Relaxed structures: Ba5Ga2Bi5

Films of Ba5Ga2Bi5 with (110) faces were cut to different thicknesses. Each has the bulk's composition, and bare surfaces. Indices refer to the conventional cell of the ordered crystal (C2/m). The in-plane lattice was held at the bulk's, and all atoms relaxed.

Ba5Ga2Bi5 (C2/m), relaxed in PBEsol:
{"group": "C2/m", "cell": {"a": 17.608, "b": 4.724, "c": 13.052, "beta": 127.12}, "sites": [["Ba", "2a", 0, 0, 0], ["Ba", "4i", 0.1291, 0.5, 0.8123], ["Ba", "4i", 0.1865, 0.5, 0.5785], ["Bi", "2c", 0, 0, 0.5], ["Bi", "4i", 0.0576, 0, 0.3058], ["Bi", "4i", 0.1909, 0.5, 0.1268], ["Ga", "4i", 0.1536, 0.5, 0.3055]]}

The (110) surface of Ba5Ga2Bi5 (C2/m), 4.5 Å film, relaxed in r2SCAN:
12
Lattice="9.2054 -0.0429 0 -1.5729 10.8825 0 0 0 16.322" pbc="T T F"
Ga 7.431 8.232 6.303
Ba 5.701 5.39 6.632
Ba 2.452 2.706 7.082
Bi 0.029 10.12 7.241
Bi -0.319 4.472 7.769
Ba 7.965 0.864 8.161
Bi 2.576 6.326 8.161
Bi 5.471 8.18 8.553
Bi 5.123 2.533 9.081
Ba 2.699 9.946 9.24
Ba -0.549 7.262 9.69
Ga 6.926 4.377 10.019

The (110) surface of Ba5Ga2Bi5 (C2/m), 4.5 Å film, relaxed in PBEsol:
12
Lattice="9.1155 0 0 -1.5082 10.6051 0 0 0 16.322" pbc="T T F"
Ba 5.461 5.263 6.401
Ga 7.502 7.679 6.656
Ba 2.28 2.675 7.229
Bi -0.369 4.751 7.415
Bi 0.059 9.757 7.43
Ba 7.891 0.878 8.161
Bi 2.579 6.181 8.161
Bi 5.1 2.604 8.892
Bi 5.528 7.61 8.907
Ba 2.879 9.687 9.093
Ga 6.772 4.683 9.666
Ba -0.302 7.099 9.921

The (110) surface of Ba5Ga2Bi5 (C2/m), 9.0 Å film, relaxed in r2SCAN:
24
Lattice="9.2054 -0.0429 0 -1.5729 10.8825 0 0 0 20.7997" pbc="T T F"
Ga 7.608 8.343 6.302
Ba 2.738 2.624 6.697
Ba 5.845 5.462 6.878
Bi 0.199 10.268 6.883
Bi -0.095 4.236 7.757
Bi 2.432 6.103 8.117
Ba 8.133 0.796 8.338
Bi 5.235 8.423 8.449
Bi 5.125 2.56 9.224
Ba -0.575 7.521 9.626
Ga 7.158 4.411 9.761
Ba 2.316 9.994 9.777
Ba 1.595 3.565 11.023
Ga 5.958 9.105 11.038
Ba 4.486 6.038 11.174
Bi 0.359 0.117 11.576
Bi 7.881 5.093 12.351
Ba 6.556 1.837 12.462
Bi 1.479 7.456 12.683
Bi 4.006 9.323 13.043
Bi 3.712 3.291 13.917
Ba 7.272 8.053 13.922
Ba 2.746 0.053 14.103
Ga 5.509 5.173 14.498

The (110) surface of Ba5Ga2Bi5 (C2/m), 9.0 Å film, relaxed in PBEsol:
24
Lattice="9.1155 0 0 -1.5082 10.6051 0 0 0 20.7997" pbc="T T F"
Ga 7.592 8.085 6.391
Ba 2.752 2.607 6.765
Ba 5.869 5.265 6.904
Bi 0.24 10.018 6.962
Bi -0.02 4.199 7.819
Bi 2.561 6.119 8.141
Ba 8.038 0.855 8.34
Bi 5.187 8.231 8.379
Bi 5.073 2.533 9.291
Ba -0.542 7.348 9.638
Ga 7.127 4.385 9.8
Ba 2.312 9.745 9.798
Ba 1.623 3.495 11.001
Ga 5.924 8.855 10.999
Ba 4.477 5.892 11.162
Bi 0.37 0.101 11.508
Bi 7.863 5.009 12.421
Ba 6.52 1.78 12.46
Bi 1.374 7.121 12.659
Bi 3.954 9.041 12.981
Bi 3.695 3.222 13.837
Ba 7.181 7.975 13.896
Ba 2.691 0.028 14.035
Ga 5.458 5.155 14.409

The (110) surface of Ba5Ga2Bi5 (C2/m), 13.4 Å film, relaxed in r2SCAN:
36
Lattice="9.2054 -0.0429 0 -1.5729 10.8825 0 0 0 25.2775" pbc="T T F"
Ga 7.516 8.429 6.284
Ba 2.798 2.66 6.674
Bi 0.18 10.312 6.754
Ba 5.84 5.528 6.907
Bi -0.056 4.272 7.736
Bi 2.438 6.14 8.1
Ba 8.13 0.869 8.273
Bi 5.239 8.532 8.433
Bi 5.141 2.551 9.32
Ba -0.581 7.508 9.567
Ba 2.265 10.05 9.634
Ga 7.121 4.528 9.721
Ba 1.738 3.53 10.885
Ga 6.067 9.165 11.028
Ba 4.584 6.115 11.192
Bi 0.499 0.128 11.375
Bi 8.041 5.057 12.408
Ba 6.725 1.77 12.639
Bi 1.335 7.233 12.639
Bi 3.835 9.366 12.869
Bi 3.745 3.455 13.903
Ba 7.293 8.308 14.086
Ga 5.809 5.257 14.25
Ba 2.506 0.053 14.393
Ba 0.406 4.415 15.643
Ga 4.755 9.894 15.556
Ba 3.252 6.957 15.71
Bi 8.308 0.989 15.957
Bi 6.637 5.89 16.844
Ba 5.319 2.671 17.004
Bi 0.232 8.325 17.178
Bi 2.726 10.193 17.541
Ba 6.037 8.895 18.371
Bi 2.491 4.153 18.523
Ba 1.445 0.922 18.603
Ga 4.36 5.993 18.993

The (110) surface of Ba5Ga2Bi5 (C2/m), 13.4 Å film, relaxed in PBEsol:
36
Lattice="9.1155 0 0 -1.5082 10.6051 0 0 0 25.2775" pbc="T T F"
Ga 7.469 8.161 6.406
Ba 2.802 2.602 6.767
Ba 5.838 5.314 6.942
Bi 0.22 10.02 6.891
Bi 0.003 4.216 7.794
Bi 2.541 6.097 8.173
Ba 8.038 0.887 8.33
Bi 5.181 8.309 8.414
Bi 5.09 2.518 9.388
Ba -0.529 7.337 9.606
Ba 2.269 9.779 9.724
Ga 7.106 4.444 9.76
Ba 1.751 3.443 10.917
Ga 6.055 8.869 11.047
Ba 4.577 5.942 11.214
Bi 0.481 0.126 11.384
Bi 8.006 4.971 12.41
Ba 6.667 1.757 12.639
Bi 1.355 7.059 12.639
Bi 3.819 9.148 12.867
Bi 3.738 3.387 13.894
Ba 7.249 8.176 14.063
Ga 5.771 5.25 14.231
Ba 2.467 0.07 14.36
Ga 4.72 9.674 15.517
Ba 0.441 4.339 15.554
Ba 3.239 6.781 15.671
Bi 8.244 0.995 15.89
Ba 5.296 2.626 16.947
Bi 6.645 5.81 16.864
Bi 0.17 8.021 17.105
Bi 2.707 9.902 17.484
Ba 5.988 8.804 18.335
Bi 2.491 4.098 18.387
Ba 1.417 0.911 18.51
Ga 4.357 5.957 18.872
